Relaxed structures: CoAu5In4

Films of CoAu5In4 with (010) faces were cut to different thicknesses. Each has the bulk's composition, and bare surfaces. Indices refer to the conventional cell of the ordered crystal (Cm). The in-plane lattice was held at the bulk's, and all atoms relaxed.

CoAu5In4 (Cm), relaxed in r2SCAN:
{"group": "Cm", "cell": {"a": 13.608, "b": 4.431, "c": 8.058, "beta": 124.33}, "sites": [["Au", "2a", 0.0137, 0, 0.0032], ["Au", "2a", 0.0171, 0.5, 0.5282], ["Au", "2a", 0.0969, 0.5, 0.2646], ["Au", "2a", 0.4045, 0, 0.74], ["Au", "2a", 0.4113, 0.5, 0.233], ["Co", "2a", 0.0788, 0, 0.7528], ["In", "2a", 0.1587, 0.5, 0.9767], ["In", "2a", 0.1612, 0, 0.5243], ["In", "2a", 0.3169, 0, 0.9832], ["In", "2a", 0.3408, 0.5, 0.4939]]}

The (010) surface of CoAu5In4 (Cm), 4.4 Å film, relaxed in PBEsol:
20
Lattice="11.1468 -0.0005 0 -0.2911 8.009 0 0 0 15.1953" pbc="T T F"
Au 4.505 1.638 6.066
In 3.729 6.825 6.078
Au 0.938 6.517 6.159
In 1.785 1.213 6.305
In 7.212 1.145 6.637
Au 5.874 3.984 6.617
Au 10.73 4.166 6.616
In 8.926 6.593 6.615
Au 9.957 1.415 6.761
Co 6.196 6.546 7.02
Co 0.768 2.542 8.175
Au 4.238 5.42 8.435
Au 5.302 0.161 8.579
In 3.498 2.589 8.58
In 1.493 5.15 8.558
Au 0.155 7.988 8.579
In 7.213 5.217 8.89
Au 6.656 2.512 9.036
In 9.448 2.82 9.118
Au 9.933 5.642 9.129

The (010) surface of CoAu5In4 (Cm), 4.4 Å film, relaxed in r2SCAN:
20
Lattice="11.2453 0.0154 0 -0.2822 8.0518 0 0 0 15.1953" pbc="T T F"
Au 4.495 1.743 5.993
Au 1.18 6.46 5.991
In 3.924 6.919 6.017
In 1.787 1.138 6.211
Au 10.787 4.288 6.58
In 7.192 1.205 6.67
Au 5.986 3.992 6.681
In 8.89 6.613 6.66
Au 9.959 1.413 6.784
Co 6.237 6.573 7.166
Co 0.756 2.539 8.029
Au 4.195 5.431 8.411
In 3.408 2.579 8.535
In 1.428 5.223 8.526
Au 0.223 8.01 8.515
Au 5.305 0.255 8.616
In 7.269 5.171 8.985
Au 6.944 2.442 9.204
In 9.687 2.901 9.178
Au 9.977 5.777 9.203

The (010) surface of CoAu5In4 (Cm), 6.6 Å film, spin-polarized, relaxed in PBEsol (doubtful):
30
Lattice="11.1468 -0.0005 0 -0.2911 8.009 0 0 0 17.3907" pbc="T T F"
In 3.444 6.65 6.148
Au 0.665 6.619 6.295
In 8.875 6.554 6.252
In 7.424 1.086 6.44
In 1.847 1.369 6.526
Au 4.629 1.365 6.54
Au 10.156 1.274 6.572
Co 6.059 6.616 6.637
Au 0.077 3.914 6.655
Au 5.322 4.13 6.669
Au 5.916 0.034 8.695
Co 0.858 2.518 8.695
Au 6.637 2.692 8.695
In 9.328 2.845 8.695
In 3.526 2.866 8.695
In 1.541 5.272 8.695
In 7.154 5.439 8.695
Au 9.88 5.581 8.695
Au 4.179 5.725 8.695
Au 0.099 8 8.695
Au 0.077 3.914 10.735
Au 5.322 4.13 10.721
Au 10.156 1.274 10.818
Co 6.059 6.616 10.754
In 1.847 1.369 10.865
Au 4.629 1.365 10.851
In 7.424 1.086 10.951
Au 0.665 6.619 11.096
In 8.875 6.554 11.139
In 3.444 6.65 11.243

The (010) surface of CoAu5In4 (Cm), 6.6 Å film, spin-polarized, relaxed in r2SCAN (doubtful):
30
Lattice="11.2453 0.0154 0 -0.2822 8.0518 0 0 0 17.3907" pbc="T T F"
In 3.435 6.608 6.073
Au 0.678 6.634 6.219
In 9.031 6.707 6.239
In 1.819 1.335 6.377
In 7.412 1.267 6.35
Au 4.602 1.285 6.505
Au 10.198 1.349 6.549
Co 6.124 6.641 6.522
Au 0.25 3.902 6.609
Au 5.359 4.136 6.604
Au 6.066 0.021 8.695
Co 0.844 2.518 8.695
In 3.584 2.795 8.695
Au 6.64 2.758 8.695
In 9.343 2.878 8.695
In 1.589 5.388 8.695
In 7.263 5.529 8.695
Au 10 5.591 8.695
Au 4.247 5.749 8.695
Au 0.184 8.029 8.695
Au 10.198 1.349 10.841
Au 0.25 3.902 10.782
Au 5.359 4.136 10.787
Au 4.602 1.285 10.886
Co 6.124 6.641 10.868
In 1.819 1.335 11.014
In 7.412 1.267 11.04
Au 0.678 6.634 11.172
In 9.031 6.707 11.151
In 3.435 6.608 11.318

The (010) surface of CoAu5In4 (Cm), 8.8 Å film, spin-polarized, relaxed in PBEsol:
40
Lattice="11.1468 -0.0005 0 -0.2911 8.009 0 0 0 19.586" pbc="T T F"
In 8.931 6.304 6.206
In 3.406 6.607 6.258
Au 0.654 6.717 6.365
In 7.485 0.817 6.462
Au 4.977 4.195 6.538
Au 10.219 0.976 6.584
Au 4.606 1.275 6.63
In 1.83 1.4 6.579
Au 0.159 3.974 6.646
Co 5.997 6.558 6.681
Au 6.566 2.748 8.255
In 9.273 2.873 8.336
In 3.443 2.937 8.647
Co 0.784 2.58 8.708
In 7.217 5.472 8.686
Au 5.95 0.031 8.797
In 1.597 5.415 8.751
Au 9.948 5.536 8.809
Au 0.375 0.003 8.912
Au 4.285 5.66 8.9
Au 10.004 1.656 10.686
Au 5.803 4.007 10.674
In 7.316 1.41 10.835
Au 4.52 1.532 10.777
Au 0.231 4.035 10.789
In 1.789 1.468 10.9
Co 6.212 6.584 10.878
In 8.871 6.941 10.939
Au 0.847 6.753 11.331
In 3.554 6.877 11.25
Co 0.569 2.554 12.905
Au 5.587 7.978 12.94
Au 10.696 0.19 13.048
Au 4.5 4.981 13.002
Au 10.034 5.279 12.956
In 7.258 5.404 13.007
In 1.766 4.822 13.124
Au 6.373 2.712 13.221
In 9.125 2.602 13.328
In 3.503 2.3 13.38

The (010) surface of CoAu5In4 (Cm), 8.8 Å film, spin-polarized, relaxed in r2SCAN (doubtful):
40
Lattice="11.2453 0.0154 0 -0.2822 8.0518 0 0 0 19.586" pbc="T T F"
In 3.45 6.523 6.064
In 9.11 6.407 6.242
Au 0.696 6.687 6.222
In 7.611 0.99 6.39
Au 5.108 4.33 6.449
In 1.932 1.198 6.478
Co 6.229 6.642 6.5
Au 4.723 1.053 6.587
Au 10.36 1.144 6.569
Au 11.033 4.113 6.585
Au 6.511 2.766 8.229
In 9.219 2.948 8.394
In 3.487 2.966 8.389
Co 0.751 2.63 8.509
In 1.566 5.484 8.673
In 7.281 5.526 8.734
Au 5.862 7.993 8.812
Au 0.439 0 8.867
Au 4.276 5.664 8.932
Au 9.985 5.608 9.043
Au 4.503 1.574 10.543
Au 10.04 1.645 10.654
Au 5.92 4.034 10.719
Au 0.38 3.959 10.774
In 1.799 1.493 10.852
In 7.329 1.466 10.913
Co 6.233 6.664 11.077
In 3.456 6.966 11.192
In 8.968 7 11.197
Au 0.747 6.784 11.357
Au 5.552 0.079 13.001
Au 10.205 5.087 12.998
Au 4.596 5.163 13.017
Au 10.872 0.312 13.137
Co 0.748 2.608 13.086
In 7.414 5.232 13.107
In 1.848 5.008 13.196
In 3.629 2.373 13.344
Au 6.459 2.669 13.364
In 9.214 2.505 13.522
